Zr3IrRh2Zn3 (P-62m)

Zr3IrRh2Zn3 was modelled from Zr3IrNi2Zn3 (P-62m) by replacing Ni by Rh.

How was it computed?
The geometry is from r2SCAN (500 eV cutoff) under symmetry constraints. Values from the hybrid HSE06, PBEsol and the machine-learned potential MACE-MPA-0 follow a separate relaxation.

Computing times, on virtual CPUs of a shared AMD EPYC server
Method | k-points | One run
r2SCAN | 6×6×11 | 1.7 min on 1 CPU
PBEsol | 6×6×11 | 59 s on 1 CPU
r2SCAN+rVV10 | 6×6×11 | 49 s on 1 CPU
HSE06 | 6×6×10 | 94 s on 8 CPUs
MACE-MPA-0 | n/a | under 1 s on 1 CPU
PBEsol+DMFT (w2dynamics) | 12×6×6 | not given
One run is the wall time to compute the 9-atom cell from scratch, at fixed geometry with those k-points, plus any analysis of its bands, orbitals and charges, which differs between methods. DMFT's k-points and times are for primitive cells, which can have fewer atoms, and one run covers its bands and all the iterations of its loop.

HSE06 tends to make a metal's bands too wide and its moments too large, so a GGA is often nearer to measurement. The density of states is a broadened average over interpolated bands, and can be 20% or more from the value at the Fermi level itself. A review of the runs doubts the density of states from PBEsol, as the average over energy may be far from the value at the Fermi level itself, and can even change the other way.

What does the calculation predict?
Property | r2SCAN | HSE06 | PBEsol | MACE-MPA-0
Formation energy (eV/atom) | −0.666 | −0.718 | −0.605 | −0.627
Volume per atom (Å³) | 16.78 | 16.72 | 16.35 | 17.22
Bulk modulus (GPa) | n/a | n/a | 156 | 128
Density of states at E_F (states/eV per atom) | 0.74 | 0.61 | 0.78 | n/a
Shear modulus (GPa) | n/a | n/a | 41 | 28
Debye temperature from elasticity (K) | n/a | n/a | 270 | 228
Highest phonon at Γ (cm⁻¹) | n/a | n/a | 228 | 195

It has no band gap in r2SCAN. It has none in HSE06 either. Dynamical mean-field theory (PBEsol+DMFT in w2dynamics; U = 4.5 eV and J = 0.67 eV on Rh d) describes the paramagnet at 600 K. Such results depend on U and J. The paramagnet is a Fermi liquid. It has a mass enhancement of 1.0 and no large unscreened d moment.

What is known of its stability?
At 0 K, r2SCAN finds an imaginary vibration in a supercell of 144 atoms, which may only come from too few k-points, though PBEsol finds no imaginary vibration in a supercell of 144 atoms.

Where are the atoms?
data_Zr3IrRh2Zn3
_symmetry_space_group_name_H-M 'P-62m'
_symmetry_Int_Tables_number 189
_cell_length_a 7.186
_cell_length_b 7.186
_cell_length_c 3.376
_cell_angle_alpha 90
_cell_angle_beta 90
_cell_angle_gamma 120
loop_
_atom_site_label
_atom_site_fract_x
_atom_site_fract_y
_atom_site_fract_z
Rh1 0.3333 0.6667 0.5
Zn1 0 0.7285 0.5
Zr1 0 0.3945 0
Ir1 0 0 0